Relaxed structures: Ga3PSb2

Shear strain was applied to Ga3PSb2 between [0001] and [11-20]. The strain is the decrease of the right angle between them, in hundredths of a radian. Indices refer to the conventional cell of the ordered crystal (P3m1). On the cubic axes of the simpler crystal in which P and Sb aren't told apart, [0001] is of the type <111> and [11-20] is of the type <110>. Only the atoms relaxed in the strained cells.

Ga3PSb2 (P3m1), relaxed in mBEEF (VASP):
{"group": "P3m1", "cell": {"a": 4.176, "c": 10.253}, "sites": [["Ga", "1a", 0, 0, 0.001], ["Ga", "1b", "1/3", "2/3", 0.3517], ["Ga", "1c", "2/3", "1/3", 0.6499], ["P", "1b", "1/3", "2/3", 0.5819], ["Sb", "1a", 0, 0, 0.2574], ["Sb", "1c", "2/3", "1/3", 0.908]]}

Ga3PSb2 (P3m1), relaxed in HSE06 (our DFT code):
{"group": "P3m1", "cell": {"a": 4.187, "c": 10.271}, "sites": [["Ga", "1a", 0, 0, 0.001], ["Ga", "1b", "1/3", "2/3", 0.3517], ["Ga", "1c", "2/3", "1/3", 0.6491], ["P", "1b", "1/3", "2/3", 0.5822], ["Sb", "1a", 0, 0, 0.258], ["Sb", "1c", "2/3", "1/3", 0.908]]}

Ga3PSb2 (P3m1), +1.5% shear strain between [0001] and [11-20], relaxed in r2SCAN (our DFT code):
6
Lattice="0.0157 2.0914 -3.6224 0.0157 2.0914 3.6224 10.2567 0.077 0" pbc="T T T"
Ga 6.672 2.135 -1.207
Sb 9.329 2.164 -1.207
Sb 2.647 0.03 0
Ga 0.042 4.177 0
Ga 3.624 2.12 1.207
P 5.986 2.133 1.207

Ga3PSb2 (P3m1), +1.5% shear strain between [0001] and [11-20], relaxed in PBEsol (our DFT code):
6
Lattice="0.0156 2.0838 -3.6093 0.0156 2.0838 3.6093 10.226 0.0767 0" pbc="T T T"
Ga 6.645 2.127 -1.203
Sb 9.295 2.156 -1.203
Sb 2.638 0.031 0
Ga 0.043 4.161 0
Ga 3.619 2.113 1.203
P 5.975 2.126 1.203

Ga3PSb2 (P3m1), +1.5% shear strain between [0001] and [11-20], relaxed in HSE06 (our DFT code):
6
Lattice="0.0157 2.0936 -3.6263 0.0157 2.0936 3.6263 10.2711 0.0771 0" pbc="T T T"
Ga 6.683 2.138 -1.209
Sb 9.341 2.166 -1.209
Sb 2.65 0.03 0
Ga 0.042 4.181 0
Ga 3.628 2.122 1.209
P 5.996 2.136 1.209

Ga3PSb2 (P3m1), +3% shear strain between [0001] and [11-20], relaxed in r2SCAN (our DFT code):
6
Lattice="0.0314 2.0914 -3.6224 0.0314 2.0914 3.6224 10.2567 0.154 0" pbc="T T T"
Ga 6.688 2.179 -1.208
Sb 9.344 2.237 -1.207
Sb 2.647 0.06 0
Ga 0.074 4.171 0
Ga 3.64 2.149 1.207
P 6.001 2.175 1.207

Ga3PSb2 (P3m1), +3% shear strain between [0001] and [11-20], relaxed in PBEsol (our DFT code):
6
Lattice="0.0313 2.0838 -3.6093 0.0313 2.0838 3.6093 10.226 0.1534 0" pbc="T T T"
Ga 6.661 2.17 -1.203
Sb 9.31 2.229 -1.203
Sb 2.638 0.062 0
Ga 0.074 4.154 0
Ga 3.635 2.142 1.203
P 5.991 2.167 1.203

Ga3PSb2 (P3m1), +3% shear strain between [0001] and [11-20], relaxed in HSE06 (our DFT code):
6
Lattice="0.0314 2.0936 -3.6263 0.0314 2.0936 3.6263 10.2711 0.1541 0" pbc="T T T"
Ga 6.699 2.183 -1.209
Sb 9.357 2.239 -1.209
Sb 2.65 0.06 0
Ga 0.073 4.175 0
Ga 3.644 2.15 1.209
P 6.012 2.179 1.208

Ga3PSb2 (P3m1), +4.5% shear strain between [0001] and [11-20], relaxed in r2SCAN (our DFT code):
6
Lattice="0.047 2.0914 -3.6224 0.047 2.0914 3.6224 10.2567 0.2309 0" pbc="T T T"
Ga 6.703 2.223 -1.208
Sb 9.36 2.31 -1.207
Sb 2.647 0.09 0
Ga 0.105 4.165 0.001
Ga 3.656 2.177 1.208
P 6.017 2.217 1.206

Ga3PSb2 (P3m1), +4.5% shear strain between [0001] and [11-20], relaxed in PBEsol (our DFT code):
6
Lattice="0.0469 2.0838 -3.6093 0.0469 2.0838 3.6093 10.226 0.2301 0" pbc="T T T"
Ga 6.676 2.213 -1.203
Sb 9.326 2.301 -1.203
Sb 2.638 0.093 0
Ga 0.106 4.148 0.001
Ga 3.651 2.171 1.203
P 6.006 2.209 1.202

Ga3PSb2 (P3m1), +4.5% shear strain between [0001] and [11-20], relaxed in HSE06 (our DFT code):
6
Lattice="0.0471 2.0936 -3.6263 0.0471 2.0936 3.6263 10.2711 0.2312 0" pbc="T T T"
Ga 6.714 2.227 -1.209
Sb 9.373 2.312 -1.208
Sb 2.649 0.09 0
Ga 0.105 4.169 0.001
Ga 3.66 2.179 1.209
P 6.027 2.221 1.208

Ga3PSb2 (P3m1), +4.5% shear strain between [0001] and [11-20], relaxed in LDA (CP2K):
6
Lattice="0.0465 2.0679 -3.5817 0.0465 2.0679 3.5817 10.1414 0.2283 0" pbc="T T T"
Ga 6.625 2.199 -1.195
Sb 9.252 2.283 -1.193
Sb 2.616 0.09 0
Ga 0.104 4.117 0.001
Ga 3.615 2.153 1.194
P 5.956 2.194 1.192
